Orthorhombic Mg4Eu2SmAl7 from first principles

The starting structure is that of Sm3Al11 (Immm), with the Sm on one of its sites replaced by Eu, and the Al on one of its sites replaced by Mg.

Method
VASP relaxed the atoms and the lattice in PBE+U, with PBE PAW potentials (Mg, Al, Sm_3, Eu), a 520 eV cutoff, Gaussian smearing of 0.1 eV, U = 6 eV on Eu f and 3×3×3 k-points along the computed cell's own vectors. The spins are collinear and spin–orbit coupling is left out, so no moment has an orbital part. An atom's moment is the part within a sphere round it, so the atoms' moments needn't add up to the cell's. In a test, a search of spin orders like the one below ended with antiparallel spins for three in four known antiferromagnets, and with parallel ones for seven in eight ferromagnets.

Computing times, on virtual CPUs of a shared Intel Xeon server
Method | k-points | Work | Runs | Total CPU time
PBE+U (VASP) | 3×3×3 | 1 cell of 28 atoms, relaxed | 9 | 37 h
A total includes any relaxation, mostly from another method's geometry, and further runs for band edges, spin states, other properties or references, whose cells and meshes can differ.

The 4f electrons of Sm are frozen in the core, as in Sm³⁺, so no computed moment includes theirs. By Hund's rules the free ion has 0.71 μB, from spin and orbit together, and a crystal's field can lower that. The PBE+U formation energy is against the pure elements, each relaxed by the same method, and has no fitted corrections. In a test on known compounds, such values lay typically 0.05 eV per atom from measured enthalpies, and over 0.18 in one case of ten. It doesn't show whether the crystal is stable against other compounds.

Structure
The crystal is orthorhombic (Immm). Its 28-atom cell in fractional coordinates:
a, b, c = 8.745, 8.745, 9.248 Å; α, β, γ = 74.67°, 105.33°, 81.76°
Mg 0.868 0.4242 0.3609
Mg 0.132 0.5758 0.1391
Mg 0.4242 0.868 0.1391
Mg 0.5758 0.132 0.3609
Mg 0.868 0.4242 0.8609
Mg 0.132 0.5758 0.6391
Mg 0.4242 0.868 0.6391
Mg 0.5758 0.132 0.8609
Al 0.5 0.5 0.25
Al 0.3055 0.6945 0.4027
Al 0.6945 0.3055 0.0973
Al 0.9816 0.7298 0.313
Al 0.0184 0.2702 0.187
Al 0.7298 0.9816 0.187
Al 0.2702 0.0184 0.313
Al 0.5 0.5 0.75
Al 0.3055 0.6945 0.9027
Al 0.6945 0.3055 0.5973
Al 0.9816 0.7298 0.813
Al 0.0184 0.2702 0.687
Al 0.7298 0.9816 0.687
Al 0.2702 0.0184 0.813
Sm 0 0 0
Sm 0 0 0.5
Eu 0.2996 0.2996 0
Eu 0.7004 0.7004 0
Eu 0.2996 0.2996 0.5
Eu 0.7004 0.7004 0.5

Spin moments in μB, without the 4f electrons of Sm, in the same order of atoms:
PBE+U: 0.00 0.00 0.00 0.00 0.00 0.00 0.00 0.00 0.00 0.00 0.00 0.00 0.00 0.00 0.00 0.00 0.00 0.00 0.00 0.00 0.00 0.00 0.00 0.00 6.73 −6.73 −6.73 6.73

Results
Net spin moment of the 28-atom cell, without the 4f electrons of Sm: PBE+U gives 0.00 μB
Formation energy: PBE+U gives −0.213 eV/atom
Volume: PBE+U gives 22.87 Å³ per atom

In PBE+U the state given has antiparallel spins that cancel, and no gap or one of under 0.1 eV. Its spins started with sizes of 7 μB on Eu. The cell was doubled to hold this order. The crystal was first relaxed from a start with parallel spins, and two other patterns of signs were then tried at that geometry. The lower lay 2 meV per atom of Eu below the first state, so it was relaxed in its turn and is the one given. The first had parallel spins, with a net moment of 28.45 μB for this cell. So small a difference leaves the true order open. The relaxation kept the symmetry of the atoms and their starting spins. Any distortions of under 0.02 Å were then averaged out.